Crystal record: BaPAs (P21/m)

This crystal was built from BaSbAs (P21/m) by replacing Sb by P.

VASP relaxed the cell in r2SCAN, with PBE PAW potentials (P, As, Ba_sv_GW), a 520 eV cutoff, Gaussian smearing of 0.1 eV. A copy was also relaxed with PBEsol (GPAW) and the machine-learned potential PET-MAD-S 1.6.

Computing times, on virtual CPUs of a shared Intel Xeon server
Method | k-points | One run
r2SCAN (VASP) | 9×9×4 | not given
PBEsol (GPAW) | 9×9×4 | 3.2 min on 2 CPUs
TM (VASP) | 9×9×4 | not given
HSE06 (VASP) | 5×5×3 | not given
PET-MAD-S 1.6 | n/a | under 1 s on 1 CPU
One run is the wall time to compute the 6-atom cell from scratch, at fixed geometry with those k-points, plus any analysis of its bands, orbitals and charges, which differs between methods.

The cell's proportions changed by 30% as it relaxed. The formation energy's elemental references include orthorhombic P.

The crystal is monoclinic (P21/m). Its primitive cell in JSON:
{"lattice_angstrom": [[-0.6729, 0.0, -4.9078], [0.0, 3.7863, 0.0], [8.9127, 0.0, -0.343]], "species": ["As", "As", "P", "P", "Ba", "Ba"], "fractional": [[0.4416, 0.75, 0.9116], [0.5584, 0.25, 0.0884], [0.622, 0.75, 0.476], [0.378, 0.25, 0.524], [0.0958, 0.75, 0.241], [0.9042, 0.25, 0.759]]}

At 0 K, PET-MAD-S 1.6 finds no imaginary vibration in a supercell of 48 atoms.

Property | r2SCAN | PBEsol | PET-MAD-S 1.6
Formation energy (eV/atom) | −0.891 | −0.751 | −0.920
Volume per atom (Å³) | 27.75 | 26.38 | 27.74
Bulk modulus (GPa) | n/a | n/a | 42

It has no band gap in r2SCAN.